Relaxed structures from a DFT study of interstitial Cr in AlF3 (R-3c)

They can include metastable forms and reference structures, such as a clean host or a free molecule. Learned potentials proposed many of the starting structures, and made any amorphous part.

A periodic cell (Al38CrF114, charge +1, atomic moments summing to 4.2 μB), relaxed in r2SCAN:
153
Lattice="0 0 -12.4844 7.326 9.8692 4.1615 12.21 -1.4099 -4.1615" pbc="T T T"
F 12.615 -0.039 -15.601
Al 12.209 1.32 -14.537
F 6.31 0.328 -13.512
F 11.183 0.317 -13.519
F 8.755 1.071 -13.524
F 13.638 1.05 -13.512
F 11.835 2.808 -13.536
F 16.113 5.298 -13.52
Al 4.875 0 -12.474
Al 9.748 -0.009 -12.473
Al 12.21 4.23 -12.435
F 18.089 8.118 -11.462
F 10.769 -1.071 -11.44
F 3.433 -0.33 -11.449
F 8.321 -0.327 -11.443
F 5.314 1.403 -11.43
F 10.186 1.408 -11.447
F 3.49 3.153 -11.449
F 8.333 3.157 -11.438
F 13.234 3.164 -11.449
F 5.893 3.891 -11.431
F 10.775 3.877 -11.448
F 15.666 3.888 -11.448
F 12.622 5.649 -11.448
F 15.657 7.385 -11.445
Al 4.905 2.808 -10.383
Al 9.758 2.809 -10.395
Al 14.667 2.817 -10.395
Al 12.206 7.064 -10.395
Al 17.089 7.052 -10.412
F 2.01 0.004 -9.367
F 6.901 -0.002 -9.358
F 11.783 -0.005 -9.367
F 3.877 1.746 -9.354
F 8.76 1.739 -9.357
F 13.642 1.755 -9.363
F 6.329 2.481 -9.35
F 11.2 2.476 -9.364
F 4.464 4.227 -9.362
F 9.35 4.228 -9.363
F 14.234 4.232 -9.365
F 6.325 5.97 -9.362
F 11.197 5.982 -9.364
F 16.092 5.978 -9.367
F 8.756 6.718 -9.367
F 13.638 6.708 -9.363
F 11.777 8.464 -9.358
F 16.66 8.458 -9.363
Al 2.452 1.4 -8.309
Al 7.33 1.402 -8.312
Al 12.209 1.397 -8.332
Al 4.903 5.627 -8.312
Al 9.757 5.647 -8.332
Al 14.664 5.646 -8.332
F 3.451 0.338 -7.269
F 8.338 0.318 -7.288
F 13.226 0.338 -7.288
F 1.01 1.077 -7.283
F 5.896 1.082 -7.269
F 10.779 1.067 -7.283
F 2.868 2.818 -7.277
F 7.756 2.812 -7.275
F 12.623 2.811 -7.278
F 5.891 4.55 -7.281
F 10.775 4.582 -7.278
F 15.666 4.573 -7.282
F 8.332 5.296 -7.288
F 13.233 5.297 -7.278
F 5.312 7.042 -7.278
F 10.186 7.051 -7.282
F 15.073 7.056 -7.288
F 8.316 8.782 -7.3
F 13.209 8.796 -7.276
Al 0.005 0.004 -6.251
Al 9.772 -0.026 -6.263
Al 12.21 4.23 -6.292
Al 9.742 8.47 -6.262
Al 4.884 0.025 -6.222
Al 7.317 4.228 -6.249
Al 14.655 8.468 -6.25
F 6.318 -0.334 -5.194
F 11.198 -0.339 -5.209
F 4.455 1.421 -5.188
F 9.336 1.382 -5.213
F 14.249 1.408 -5.213
F 6.32 3.158 -5.196
F 11.168 3.192 -5.191
F 13.629 3.847 -5.19
F 3.882 3.897 -5.195
F 8.745 3.875 -5.212
F 6.906 5.646 -5.211
F 16.674 5.638 -5.209
F 11.832 5.652 -5.191
F 8.758 7.392 -5.209
F 13.635 7.408 -5.213
F 18.544 7.377 -5.22
F 6.318 8.142 -5.219
F 11.18 8.143 -5.212
F 16.089 8.115 -5.21
Al 4.889 2.828 -4.151
Al 9.692 2.769 -4.19
Al 14.733 2.779 -4.189
Al 17.121 7.049 -4.186
Al 7.314 7.073 -4.186
Al 12.205 7.141 -4.189
F 2.882 0.007 -3.12
F 7.75 0 -3.109
F 5.883 1.746 -3.107
F 10.8 1.786 -3.121
F 13.296 2.351 -3.121
F 3.455 2.492 -3.114
F 8.311 2.45 -3.127
F 5.323 4.242 -3.125
F 10.039 4.228 -3.121
Cr 12.21 4.23 -3.121
F 15.032 4.231 -3.121
F 8.311 6.014 -3.118
F 13.296 6.11 -3.123
F 5.89 6.736 -3.139
F 10.799 6.672 -3.121
F 15.706 6.715 -3.117
F 7.754 8.473 -3.139
F 12.619 8.496 -3.126
F 17.541 8.452 -3.139
Al 2.448 1.403 -2.088
Al 7.305 1.398 -2.06
Al 4.906 5.657 -2.1
Al 9.689 5.685 -2.053
Al 14.732 5.685 -2.054
F 3.904 4.576 -1.051
F 13.629 4.616 -1.052
F 11.166 5.266 -1.051
F 1.425 0.339 -1.048
F 3.873 1.075 -1.034
F 6.899 2.818 -1.032
F 8.741 4.582 -1.028
F 6.323 5.307 -1.044
F 9.334 7.076 -1.036
F 14.25 7.058 -1.03
F 11.202 8.801 -1.039
F 16.087 8.79 -1.044
F 8.762 9.542 -1.039
Al 7.312 4.226 0.014
Al 9.771 8.482 0.01
Al 14.656 8.473 0.013
F 7.754 5.636 1.04
F 5.904 7.378 1.022
F 10.779 7.394 1.036
F 8.34 8.129 1.044
F 13.22 8.123 1.045
Al 7.327 7.044 2.072
F 6.885 8.451 3.103
Al 7.312 9.848 4.137

A periodic cell (Al38CrF114, charge +3, atomic moments summing to 2.7 μB), relaxed in r2SCAN:
153
Lattice="0 0 -12.4844 7.326 9.8692 4.1615 12.21 -1.4099 -4.1615" pbc="T T T"
F 12.632 -0.038 -15.632
Al 12.207 1.363 -14.617
F 11.203 0.299 -13.574
F 13.641 1.085 -13.57
F 11.75 2.764 -13.565
F 6.313 0.34 -13.509
F 8.765 1.085 -13.536
F 16.142 5.364 -13.399
Al 4.878 0.028 -12.46
Al 9.789 0.011 -12.523
Al 12.12 4.102 -12.514
Al 14.651 5.638 -12.5
F 10.786 -1.069 -11.478
F 3.432 -0.316 -11.45
F 8.349 -0.315 -11.494
F 10.213 1.43 -11.471
F 15.436 4.185 -11.506
F 13.001 5.687 -11.506
F 15.519 7.045 -11.506
F 18.034 8.052 -11.496
F 5.341 1.399 -11.408
F 3.481 3.085 -11.421
F 8.329 3.149 -11.433
F 13.135 3.142 -11.379
F 5.884 3.901 -11.411
F 10.772 3.939 -11.407
Al 4.922 2.803 -10.364
Al 9.755 2.801 -10.386
Al 14.583 2.787 -10.352
Al 17.156 7.005 -10.352
Al 12.217 7.125 -10.352
F 2.007 0.012 -9.385
F 11.768 -0.019 -9.356
F 8.767 1.711 -9.356
F 9.329 4.229 -9.374
F 6.383 5.974 -9.403
F 11.234 5.956 -9.426
F 8.79 6.733 -9.412
F 16.635 8.441 -9.426
F 6.925 -0.055 -9.334
F 13.635 1.72 -9.323
F 3.89 1.766 -9.336
F 6.346 2.482 -9.344
F 11.201 2.477 -9.348
F 14.202 4.232 -9.345
F 4.458 4.257 -9.33
F 16.096 5.953 -9.344
F 13.658 6.732 -9.345
F 11.767 8.48 -9.323
Al 2.426 1.433 -8.352
Al 5.038 5.625 -8.353
Al 9.747 5.652 -8.361
Al 7.344 1.403 -8.303
Al 12.188 1.39 -8.299
Al 14.652 5.639 -8.311
F 8.331 0.324 -7.25
F 13.21 0.309 -7.289
F 3.419 0.358 -7.309
F 1.008 1.122 -7.297
F 5.881 1.062 -7.318
F 7.76 2.818 -7.271
F 2.841 2.913 -7.333
F 10.75 4.568 -7.332
F 15.65 4.561 -7.261
F 8.306 5.31 -7.309
F 13.22 5.314 -7.261
F 15.086 7.042 -7.261
F 10.185 7.055 -7.316
F 8.293 8.771 -7.297
F 10.769 1.105 -7.248
F 12.654 2.826 -7.238
F 5.854 4.54 -7.246
F 5.363 6.983 -7.218
F 13.215 8.775 -7.238
Al 0.027 0.022 -6.276
Al 4.844 0.025 -6.293
Al 12.133 4.249 -6.295
Al 9.735 8.472 -6.276
Al 14.707 8.516 -6.295
Al 9.763 0.041 -6.204
Al 7.348 4.227 -6.225
F 4.426 1.426 -5.251
F 14.189 1.408 -5.257
F 3.876 3.931 -5.264
F 11.743 5.689 -5.261
F 18.548 7.354 -5.256
F 16.149 8.133 -5.261
F 11.219 8.157 -5.256
F 6.286 -0.28 -5.242
F 11.177 -0.335 -5.175
F 9.328 1.435 -5.184
F 6.325 3.145 -5.213
F 11.237 3.205 -5.172
F 8.786 3.917 -5.196
F 6.906 5.641 -5.186
F 8.784 7.381 -5.194
F 6.345 8.129 -5.161
F 13.726 4.097 -5.138
F 16.45 5.608 -5.139
F 13.78 7.211 -5.139
Al 14.707 2.657 -4.152
Al 4.884 2.795 -4.2
Cr 14.652 5.639 -4.213
Al 12.042 7.082 -4.152
Al 17.207 7.177 -4.152
Al 9.764 2.838 -4.143
Al 7.354 7.04 -4.137
F 10.79 1.741 -3.157
F 3.45 2.472 -3.155
F 13.241 2.47 -3.162
F 5.321 4.205 -3.171
F 15.18 4.165 -3.218
F 13.113 5.919 -3.218
F 15.664 6.832 -3.218
F 12.613 8.445 -3.162
F 2.91 -0.025 -3.135
F 7.793 -0.021 -3.085
F 5.899 1.718 -3.148
F 8.33 2.491 -3.111
F 10.205 4.232 -3.088
F 8.31 5.954 -3.086
F 5.877 6.726 -3.076
F 10.701 6.722 -3.098
F 7.779 8.465 -3.127
F 17.565 8.52 -3.098
Al 2.448 1.374 -2.115
Al 7.316 1.43 -2.064
Al 4.906 5.563 -2.134
Al 9.735 5.614 -2.042
F 1.428 0.322 -1.063
F 3.853 4.505 -1.099
F 11.213 8.791 -1.086
F 8.774 9.535 -1.062
F 3.868 1.097 -1.033
F 6.866 2.831 -1.034
F 8.744 4.542 -1.022
F 6.258 5.309 -1.01
F 11.226 5.288 -1.008
F 9.353 7.027 -1.014
F 16.061 8.781 -1.008
F 13.668 4.485 -0.914
F 14.145 7.067 -0.915
Al 7.311 4.217 0.019
Al 9.796 8.46 -0.03
Al 14.587 8.599 -0.03
F 7.748 5.654 1.005
F 5.891 7.411 0.999
F 10.871 7.362 0.989
F 8.368 8.138 1.014
F 13.248 8.201 1.105
Al 7.367 7.07 2.03
F 6.89 8.451 3.075
Al 7.313 9.844 4.131

A periodic cell (Al38CrF114, charge -2, atomic moments summing to 3.3 μB), relaxed in r2SCAN:
153
Lattice="0 0 -12.4844 7.326 9.8692 4.1615 12.21 -1.4099 -4.1615" pbc="T T T"
F 12.556 0.051 -15.642
Al 12.205 1.427 -14.581
F 6.35 0.233 -13.808
F 11.174 0.366 -13.556
F 8.753 1.061 -13.505
F 13.56 1.149 -13.49
F 11.745 2.861 -13.546
Al 5.059 -0.006 -12.596
Al 9.818 0.012 -12.478
Al 12.207 4.235 -12.49
F 5.7 1.394 -11.778
F 10.848 -1.068 -11.472
F 10.258 1.442 -11.46
F 13.229 3.196 -11.456
F 8.36 3.135 -11.43
F 5.895 3.881 -11.417
F 10.785 3.915 -11.428
F 15.665 3.938 -11.423
F 12.651 5.637 -11.441
F 15.686 7.415 -11.433
F 18.103 8.166 -11.398
F 8.495 -0.316 -11.339
Al 9.786 2.819 -10.395
Al 14.67 2.841 -10.411
Al 12.236 7.038 -10.4
Al 17.132 7.074 -10.382
Al 4.875 2.779 -10.285
Cr 4.357 0.488 -9.553
F 11.796 0.017 -9.369
F 6.907 0.058 -9.409
F 13.633 1.811 -9.385
F 11.228 2.516 -9.361
F 9.373 4.231 -9.352
F 14.241 4.247 -9.355
F 4.459 4.322 -9.361
F 16.085 5.994 -9.363
F 8.784 6.697 -9.387
F 13.67 6.704 -9.353
F 11.823 8.45 -9.422
F 8.864 1.715 -9.326
F 6.607 2.708 -9.293
F 6.328 6.023 -9.336
F 11.229 5.979 -9.33
F 16.661 8.468 -9.328
Al 2.476 1.418 -8.375
Al 12.228 1.435 -8.34
Al 7.372 1.469 -8.302
Al 14.685 5.646 -8.309
Al 4.888 5.67 -8.315
Al 9.768 5.655 -8.314
Al 7.46 9.761 -8.238
F 13.584 8.758 -7.568
F 9.216 9.579 -7.649
F 13.324 0.425 -7.398
F 8.39 0.344 -7.298
F 1.021 1.1 -7.258
F 10.841 1.061 -7.256
F 12.631 2.859 -7.29
F 15.674 4.544 -7.285
F 5.901 4.588 -7.266
F 10.789 4.599 -7.269
F 8.336 5.279 -7.288
F 13.244 5.33 -7.271
F 5.276 7.066 -7.263
F 10.12 7.068 -7.27
F 5.959 1.061 -7.225
F 7.832 2.805 -7.171
F 2.861 2.861 -7.246
F 15.184 6.989 -7.208
F 7.727 8.057 -7.151
F 11.378 9.305 -7.148
F 3.316 0.232 -6.928
Al 9.312 8.381 -6.311
Al 14.717 8.471 -6.265
Al 0.056 0.009 -6.248
Al 4.869 0.006 -6.185
Al 9.813 -0.007 -6.215
Al 7.328 4.249 -6.225
Al 12.226 4.26 -6.243
F 13.522 7.52 -5.287
F 6.333 -0.341 -5.187
F 9.363 1.443 -5.22
F 14.228 1.42 -5.216
F 6.327 3.174 -5.196
F 11.209 3.201 -5.201
F 3.883 3.915 -5.169
F 13.646 3.908 -5.206
F 8.77 3.953 -5.168
F 6.834 5.612 -5.154
F 16.673 5.648 -5.179
F 11.785 5.677 -5.215
F 18.515 7.422 -5.21
F 8.695 9.587 -5.214
F 11.142 -0.383 -5.125
F 4.506 1.423 -5.135
F 8.761 7.125 -5.106
F 6.264 8.103 -5.084
F 16.053 8.121 -5.136
F 10.994 8.151 -5.1
Al 9.782 2.849 -4.174
Al 14.652 2.818 -4.155
Al 12.129 7.105 -4.178
Al 4.905 2.848 -4.145
Al 7.306 7.014 -4.102
Al 17.117 7.06 -4.146
F 7.85 0.044 -3.211
F 13.233 6.058 -3.169
F 2.91 0.004 -3.13
F 5.953 1.793 -3.147
F 10.765 1.794 -3.124
F 3.518 2.491 -3.065
F 8.364 2.518 -3.133
F 13.197 2.519 -3.139
F 5.336 4.248 -3.101
F 10.196 4.244 -3.1
F 15.048 4.274 -3.145
F 5.878 6.715 -3.059
F 10.761 6.688 -3.085
F 15.684 6.73 -3.106
F 12.608 8.487 -3.125
F 17.554 8.462 -3.121
F 8.273 5.915 -3.026
F 7.766 8.397 -3.041
Al 2.445 1.412 -2.088
Al 7.38 1.421 -2.127
Al 14.645 5.667 -2.096
Al 4.883 5.637 -2.05
Al 9.748 5.631 -2.044
F 1.213 0.415 -1.335
F 6.954 2.825 -1.077
F 3.857 4.587 -1.054
F 13.618 4.599 -1.071
F 16.068 8.777 -1.092
F 3.817 0.993 -1.003
F 8.77 4.564 -0.977
F 6.308 5.285 -1.005
F 11.195 5.324 -1.014
F 16.069 5.341 -1.032
F 9.355 7.053 -1.022
F 14.222 7.059 -1.041
F 8.763 9.516 -0.99
F 11.308 8.717 -0.913
Al 7.305 4.193 0.043
Al 9.805 8.452 0.024
Al 14.682 8.467 -0.003
F 3.466 3.225 1.007
F 5.915 7.383 1.027
F 8.362 8.095 1.04
F 13.261 8.098 1.037
F 7.745 5.622 1.065
F 10.776 7.344 1.074
Al 7.339 7.052 2.086
F 6.912 8.472 3.077

A periodic cell (Al38CrF114, charge -1, atomic moments summing to 4.1 μB), relaxed in r2SCAN:
153
Lattice="0 0 -12.4844 7.326 9.8692 4.1615 12.21 -1.4099 -4.1615" pbc="T T T"
F 12.659 -0.031 -15.636
Al 12.235 1.347 -14.594
F 11.193 0.285 -13.552
F 13.682 1.041 -13.581
F 6.341 0.323 -13.509
F 8.778 1.097 -13.543
F 11.834 2.661 -13.437
Al 9.761 -0.021 -12.476
Al 12.304 4.238 -12.486
Al 4.908 0.02 -12.44
F 10.174 1.419 -11.469
F 5.326 1.451 -11.467
F 5.947 3.915 -11.483
F 12.552 5.715 -11.488
F 15.66 7.378 -11.458
F 18.1 8.128 -11.457
F 10.771 -1.047 -11.439
F 8.332 -0.357 -11.434
F 3.469 -0.311 -11.402
F 13.241 3.186 -11.397
F 10.825 3.871 -11.447
F 15.681 3.899 -11.444
F 8.287 3.124 -11.341
Al 9.765 2.827 -10.394
Al 14.678 2.818 -10.397
Al 4.935 2.87 -10.439
Al 12.202 7.092 -10.359
Al 17.081 7.056 -10.42
F 2.037 0.002 -9.368
F 11.767 0.041 -9.397
F 13.664 1.736 -9.377
F 3.906 1.785 -9.385
F 6.333 2.484 -9.367
F 11.209 2.494 -9.38
F 9.366 4.239 -9.355
F 4.48 4.258 -9.39
F 6.337 5.983 -9.352
F 11.215 5.958 -9.357
F 16.087 5.989 -9.356
F 13.67 6.656 -9.4
F 16.641 8.466 -9.377
F 6.918 0.005 -9.337
F 8.792 1.738 -9.326
F 14.254 4.215 -9.345
F 8.758 6.727 -9.346
F 11.954 8.393 -9.147
Al 2.468 1.422 -8.347
Al 7.332 1.41 -8.32
Al 12.213 1.421 -8.342
Al 14.654 5.636 -8.315
Al 4.895 5.653 -8.337
Al 9.774 5.657 -8.327
F 12.65 2.865 -7.357
F 8.334 0.322 -7.288
F 3.466 0.364 -7.309
F 13.194 0.405 -7.256
F 1.011 1.122 -7.323
F 5.904 1.057 -7.275
F 10.769 1.066 -7.305
F 2.88 2.844 -7.31
F 7.735 2.819 -7.294
F 5.889 4.559 -7.307
F 10.774 4.595 -7.27
F 15.665 4.57 -7.288
F 8.333 5.306 -7.299
F 13.219 5.316 -7.268
F 5.306 7.052 -7.285
F 10.207 7.064 -7.292
F 15.04 7.052 -7.266
F 8.354 8.803 -7.315
F 13.229 8.865 -7.182
Al 0.028 0.022 -6.256
Al 9.771 -0.029 -6.272
Al 7.317 4.24 -6.261
Al 12.208 4.224 -6.251
Al 4.865 0.003 -6.236
Al 14.632 8.441 -6.189
Al 9.773 8.462 -6.246
F 11.22 3.026 -5.349
F 8.752 3.852 -5.272
F 6.864 5.656 -5.255
F 8.715 7.401 -5.273
F 6.298 -0.349 -5.192
F 11.193 -0.347 -5.214
F 4.465 1.441 -5.226
F 9.321 1.363 -5.241
F 14.261 1.383 -5.185
F 6.316 3.17 -5.207
F 3.895 3.903 -5.207
F 13.63 3.862 -5.212
F 16.658 5.656 -5.226
F 13.59 7.386 -5.151
F 18.504 7.435 -5.229
F 6.292 8.133 -5.242
F 11.153 8.065 -5.159
F 16.067 8.115 -5.181
F 11.769 5.589 -5.15
Al 9.797 2.775 -4.279
Al 4.886 2.827 -4.164
Al 14.657 2.815 -4.171
Al 17.106 7.038 -4.175
Al 7.305 7.074 -4.202
Al 12.126 6.996 -4.069
F 10.304 4.102 -3.327
F 8.31 5.98 -3.253
F 7.702 8.562 -3.263
F 2.791 0.107 -3.239
F 5.88 1.715 -3.157
F 8.34 2.41 -3.19
F 5.876 6.734 -3.151
F 7.748 -0.02 -3.116
F 10.784 1.681 -3.143
F 3.466 2.518 -3.105
F 13.219 2.464 -3.127
F 5.322 4.236 -3.132
F 15.072 4.23 -3.139
F 13.22 5.964 -3.082
F 15.668 6.702 -3.126
F 12.593 8.442 -3.088
F 17.527 8.441 -3.127
F 10.685 6.729 -2.997
Al 2.441 1.403 -2.109
Al 7.29 1.397 -2.101
Al 4.892 5.65 -2.092
Al 14.67 5.627 -2.075
Al 9.429 5.982 -1.777
Cr 9.62 3.518 -1.316
F 11.498 4.976 -1.314
F 8.496 7.418 -1.29
F 1.42 0.327 -1.077
F 3.878 0.994 -1.073
F 6.823 2.784 -1.077
F 3.861 4.582 -1.064
F 16.141 5.335 -1.066
F 16.074 8.783 -1.054
F 13.83 4.495 -0.95
F 6.285 5.336 -1.043
F 14.229 7.031 -1.031
F 11.148 8.86 -1.05
F 8.768 9.69 -1.041
F 10.334 6.692 -0.384
Al 7.453 4.295 -0.102
Al 9.72 8.397 -0.021
Al 14.642 8.448 -0.006
F 3.479 3.183 1.028
F 5.898 7.381 1.023
F 7.767 5.66 1.072
F 13.237 8.13 1.066
F 8.316 8.165 1.08
F 10.761 7.807 1.445
Al 7.331 7.054 2.077
F 6.87 8.449 3.124
Al 7.327 9.852 4.133

A periodic cell (Al16CrF48, charge -1, atomic moments summing to 4.1 μB), relaxed in r2SCAN:
65
Lattice="-4.884 -8.4593 0 -9.768 0 0 -4.884 -2.8198 -8.323" pbc="T T T"
Al -7.328 -7.014 -8.316
Al -14.328 -3.201 -8.041
F -8.493 -3.892 -7.453
F -9.602 -9.653 -7.42
F -14.157 -9.846 -7.294
F -16.092 -8.156 -7.27
F -13.682 -7.404 -7.317
F -8.764 -7.327 -7.252
F -11.792 -5.616 -7.324
F -14.161 -4.895 -7.275
Cr -17.195 -10.129 -7.242
F -11.309 -8.006 -7.176
F -6.87 -5.701 -7.213
F -6.176 -3.182 -7.189
F -10.764 -3.343 -7.075
Al -12.475 -4.199 -6.386
Al -14.601 -8.45 -6.222
Al -9.846 -8.405 -6.236
Al -7.252 -4.229 -6.235
F -15.661 -9.526 -5.202
F -10.78 -9.543 -5.193
F -13.197 -8.777 -5.183
F -8.369 -8.819 -5.212
F -15.072 -7.056 -5.193
F -8.387 -5.228 -5.248
F -7.751 -2.803 -5.226
F -10.19 -7.058 -5.138
F -13.215 -5.327 -5.134
F -10.905 -4.643 -5.135
F -5.921 -4.559 -5.098
F -12.665 -2.884 -4.938
Al -9.801 -5.591 -4.169
Al -7.313 -1.423 -4.16
Al -14.631 -5.634 -4.138
Al -2.467 -1.406 -4.098
F -11.727 -8.467 -3.153
F -6.911 -8.411 -3.193
F -8.698 -6.62 -3.153
F -8.754 -1.742 -3.152
F -13.609 -6.702 -3.138
F -6.28 -5.947 -3.105
F -9.371 -4.184 -3.135
F -4.439 -4.22 -3.079
F -6.317 -2.502 -3.117
F -11.201 -2.427 -3.055
F -11.152 -6.003 -3.027
F -3.899 -1.677 -3.035
Al -12.213 -7.089 -2.094
Al -7.269 -7.029 -2.068
Al -9.763 -2.795 -2.071
Al -4.89 -2.822 -2.062
F -13.273 -8.196 -1.23
F -8.382 -8.094 -1.147
F -5.939 -7.443 -1.073
F -8.293 -3.168 -1.123
F -10.18 -1.406 -1.067
F -10.798 -7.444 -0.98
F -12.619 -5.649 -1.008
F -7.744 -5.619 -1.03
F -10.765 -3.895 -1.015
F -5.876 -3.91 -1.026
F -3.437 -3.146 -1.031
F -5.314 -1.432 -1.022
Al -7.35 -4.197 -0.005
Al -4.771 -0.04 -0.002

A periodic cell (Al16CrF48, charge -1, atomic moments summing to 4.1 μB), relaxed in r2SCAN:
65
Lattice="-4.884 -8.4593 0 -9.768 0 0 -4.884 -2.8198 -8.323" pbc="T T T"
Al -12.225 -6.88 -8.256
F -9.395 -9.861 -7.451
F -13.608 -3.828 -7.452
F -14.24 -9.815 -7.352
F -8.775 -3.836 -7.413
F -11.256 -3.004 -7.386
F -16.124 -8.12 -7.332
F -8.771 -7.382 -7.335
F -13.73 -7.337 -7.311
Cr -10.2 -5.653 -7.287
F -6.964 -5.618 -7.344
F -6.325 -3.181 -7.326
F -11.215 -8.172 -7.214
Al -9.758 -8.579 -6.27
Al -14.683 -8.436 -6.277
Al -12.192 -4.416 -6.33
Al -7.393 -4.18 -6.29
F -8.226 -9.043 -5.478
F -13.649 -5.18 -5.51
F -8.47 -5.306 -5.382
F -10.777 -9.645 -5.251
F -13.224 -8.739 -5.266
F -10.516 -4.067 -5.25
F -7.85 -2.757 -5.293
F -15.608 -9.563 -5.221
F -15.208 -7.075 -5.216
F -11.57 -6.01 -5.154
F -12.631 -2.962 -5.213
F -6.134 -4.54 -5.128
F -9.781 -7.339 -5.029
Al -9.983 -5.58 -4.278
Al -12.205 -1.485 -4.26
Al -12.252 -9.829 -4.23
Al -4.984 -5.614 -4.244
F -7.062 -8.42 -3.25
F -13.622 -6.625 -3.276
F -11.787 -8.387 -3.229
F -9.337 -4.173 -3.195
F -4.466 -4.198 -3.246
F -6.384 -2.451 -3.185
F -8.798 -1.678 -3.187
F -3.912 -1.749 -3.234
F -8.798 -6.497 -3.092
F -6.32 -5.969 -3.124
F -11.242 -2.457 -3.121
F -11.173 -5.803 -2.923
Al -12.258 -6.988 -2.171
Al -9.769 -2.819 -2.158
Al -4.918 -2.809 -2.204
Al -7.408 -6.973 -2.122
F -13.301 -8.089 -1.224
F -5.878 -3.947 -1.236
F -5.307 -1.352 -1.173
F -8.418 -8.057 -1.111
F -5.974 -7.453 -1.133
F -10.852 -7.335 -1.113
F -12.734 -5.625 -1.065
F -10.789 -3.885 -1.085
F -8.36 -3.128 -1.131
F -3.476 -3.142 -1.107
F -10.241 -1.43 -1.109
F -7.716 -5.593 -0.98
Al -14.676 -8.477 -0.108
Al -9.855 -8.365 -0.084
Al -12.203 -4.23 -0.075

A periodic cell (Al38CrF114, charge +1, atomic moments summing to 4.2 μB), relaxed in r2SCAN:
153
Lattice="0 0 -12.4844 7.326 9.8692 4.1615 12.21 -1.4099 -4.1615" pbc="T T T"
F 12.587 0.004 -15.606
Al 12.288 1.458 -14.537
F 6.298 0.358 -13.51
F 11.19 0.391 -13.534
F 8.726 1.041 -13.538
F 13.672 1.071 -13.521
F 11.81 2.833 -13.513
Al 4.87 -0.001 -12.47
Al 12.213 4.247 -12.471
Al 9.769 0.003 -12.438
F 8.333 -0.352 -11.453
F 15.648 3.89 -11.463
F 10.791 -1.064 -11.45
F 3.451 -0.335 -11.431
F 5.311 1.409 -11.443
F 10.178 1.421 -11.448
F 8.335 3.166 -11.447
F 13.214 3.159 -11.444
F 5.898 3.901 -11.441
F 10.777 3.897 -11.439
F 12.633 5.641 -11.429
F 15.684 7.425 -11.446
F 18.18 7.992 -11.448
Al 4.885 2.816 -10.412
Al 9.763 2.836 -10.395
Al 14.647 2.826 -10.413
Al 12.188 7.039 -10.382
Al 17.094 6.962 -10.378
F 2.021 0 -9.361
F 6.909 0.001 -9.365
F 11.793 0.005 -9.366
F 3.882 1.743 -9.362
F 8.755 1.754 -9.363
F 13.65 1.752 -9.366
F 6.314 2.49 -9.366
F 11.198 2.481 -9.365
F 4.443 4.223 -9.382
F 9.336 4.236 -9.356
F 14.219 4.231 -9.363
F 6.311 5.981 -9.371
F 16.068 5.961 -9.357
F 8.759 6.716 -9.357
F 13.639 6.713 -9.361
F 11.782 8.461 -9.354
F 16.72 8.452 -9.38
F 11.195 5.97 -9.348
Al 7.409 9.832 -8.351
Al 2.46 1.4 -8.312
Al 7.315 1.419 -8.331
Al 12.223 1.419 -8.333
Al 4.871 5.619 -8.348
Al 9.759 5.642 -8.311
Al 14.632 5.633 -8.312
F 3.448 0.324 -7.281
F 13.224 0.346 -7.283
F 8.332 0.352 -7.277
F 1.014 1.072 -7.287
F 5.89 1.069 -7.288
F 10.79 1.069 -7.282
F 2.869 2.815 -7.279
F 7.744 2.823 -7.282
F 12.63 2.828 -7.287
F 5.875 4.553 -7.301
F 10.767 4.569 -7.272
F 15.653 4.571 -7.279
F 8.316 5.311 -7.287
F 13.206 5.315 -7.281
F 5.289 7.011 -7.278
F 10.199 7.045 -7.268
F 15.07 7.049 -7.286
F 8.375 8.796 -7.288
F 13.216 8.799 -7.277
Al 9.769 0.004 -6.293
Al 7.3 4.242 -6.262
Al 0.015 0 -6.234
Al 4.875 0.002 -6.249
Al 12.215 4.242 -6.248
Al 9.789 8.451 -6.221
Al 14.643 8.451 -6.235
F 6.303 -0.351 -5.211
F 11.19 -0.38 -5.194
F 4.463 1.42 -5.21
F 9.393 1.427 -5.196
F 14.232 1.412 -5.21
F 6.317 3.164 -5.209
F 11.197 3.182 -5.208
F 3.876 3.915 -5.22
F 8.739 3.918 -5.212
F 13.649 3.89 -5.21
F 6.894 5.645 -5.206
F 11.786 5.642 -5.196
F 16.668 5.636 -5.206
F 8.762 7.388 -5.193
F 13.644 7.382 -5.195
F 18.526 7.397 -5.202
F 6.313 8.102 -5.191
F 11.214 8.125 -5.188
F 16.084 8.118 -5.204
Al 4.872 2.846 -4.186
Al 14.679 2.821 -4.186
Al 9.763 2.915 -4.19
Al 12.215 7.046 -4.151
Al 17.094 7.038 -4.171
Al 7.336 7.043 -4.149
F 2.881 0.016 -3.126
F 7.596 -0.002 -3.116
Cr 9.769 0.003 -3.134
F 5.869 1.786 -3.117
F 10.85 1.884 -3.118
F 8.355 2.443 -3.126
F 3.447 2.509 -3.139
F 13.261 2.486 -3.119
F 5.312 4.246 -3.139
F 15.097 4.223 -3.138
F 10.176 4.269 -3.126
F 8.336 5.981 -3.109
F 13.223 5.962 -3.125
F 5.894 6.719 -3.122
F 10.78 6.725 -3.108
F 15.664 6.706 -3.123
F 7.752 8.461 -3.117
F 12.64 8.455 -3.113
F 17.505 8.452 -3.116
Al 2.464 1.43 -2.101
Al 7.248 1.458 -2.053
Al 4.89 5.646 -2.09
Al 14.657 5.615 -2.101
Al 9.768 5.668 -2.06
F 3.892 4.56 -1.058
F 14.223 7.026 -1.053
F 1.463 0.349 -1.049
F 3.881 1.08 -1.043
F 6.894 2.85 -1.037
F 8.76 4.576 -1.038
F 13.644 4.566 -1.042
F 6.32 5.315 -1.039
F 11.202 5.31 -1.031
F 16.083 5.301 -1.049
F 9.34 7.064 -1.028
F 11.204 8.801 -1.034
F 16.054 8.838 -1.025
F 8.767 9.539 -1.034
Al 7.329 4.255 0.011
Al 14.575 8.411 -0.027
Al 9.774 8.47 0.011
F 3.461 3.15 1.022
F 7.767 5.649 1.042
F 5.901 7.391 1.034
F 8.34 8.133 1.047
F 13.193 8.09 1.033
F 10.767 7.387 1.055
Al 7.334 7.045 2.073
F 6.926 8.459 3.109
